Al4SnSb2Se (I-42m)

This crystal was modelled from Ga4SnSb2Se (I-42m) by replacing Ga by Al.

Method
VASP relaxed the cell in r2SCAN, with PBE PAW potentials (Al, Se, Sn_d, Sb), a 450 eV cutoff, Gaussian smearing of 0.02 eV. A copy was also relaxed with the hybrid HSE06 (VASP), PBEsol (VASP) and the machine-learned potential MACE-MPA-0.

Computing times, on virtual CPUs of a shared AMD EPYC server
Method | k-points | One run
r2SCAN (VASP) | 6×6×6 | 4.8 min on 1 CPU
PBEsol (VASP) | 6×6×6 | 2.1 min on 1 CPU
SCAN+rVV10 (VASP) | 6×6×6 | 6.6 min on 1 CPU
SCAN (VASP) | 6×6×6 | 5.6 min on 1 CPU
HSE12s (VASP) | 3×3×3 | 8.3 min on 2 CPUs
HSE06 (VASP) | 3×3×3 | 1.9 min on 16 CPUs
MACE-MPA-0 | n/a | under 1 s on 1 CPU
One run is the wall time to compute the 8-atom cell from scratch, at fixed geometry with those k-points, plus any analysis of its bands, orbitals and charges, which differs between methods. Semilocal runs correct the energies, forces and stresses of HSE12s (VASP) and HSE06 (VASP) for a coarse k-mesh, and a single run's time leaves them out.

Spin-orbit coupling is left out of the properties listed below, though the crystal holds Sb. The HSE06 k-mesh is coarse, which can put its gap about 0.1 eV off.

Structure
Tetragonal, I-42m (No. 121), with a = 6.082 Å, c = 12.199 Å
Al 8i (0.254, 0.254, 0.1213)
Se 2b (0, 0, 1/2)
Sn 2a (0, 0, 0)
Sb 4d (0, 1/2, 1/4)

Properties
Property | r2SCAN | HSE06 | PBEsol | MACE-MPA-0
Band gap (eV) | 1.24 | 1.50 | 0.87 | n/a
Formation energy (eV/atom) | −0.271 | −0.290 | −0.150 | −0.183
Volume per atom (Å³) | 28.20 | 28.11 | 28.01 | 28.67
Bulk modulus (GPa) | 54 | n/a | 52 | 52
Harmonic-mean electron mass (m_e) | 0.189 | 0.185 | n/a | n/a
Harmonic-mean hole mass (m_e) | 0.29 | 0.29 | 0.22 | n/a
Shear modulus (GPa) | 31 | n/a | 27 | 22
Debye temperature from elasticity (K) | 299 | n/a | 280 | 254
Highest TO phonon at Γ (cm⁻¹) | n/a | n/a | 335 | 290

In r2SCAN the gap is indirect; the valence edge is mainly Sn p and Sb p.

Stability
At 0 K, PBEsol finds no imaginary vibration at the zone centre.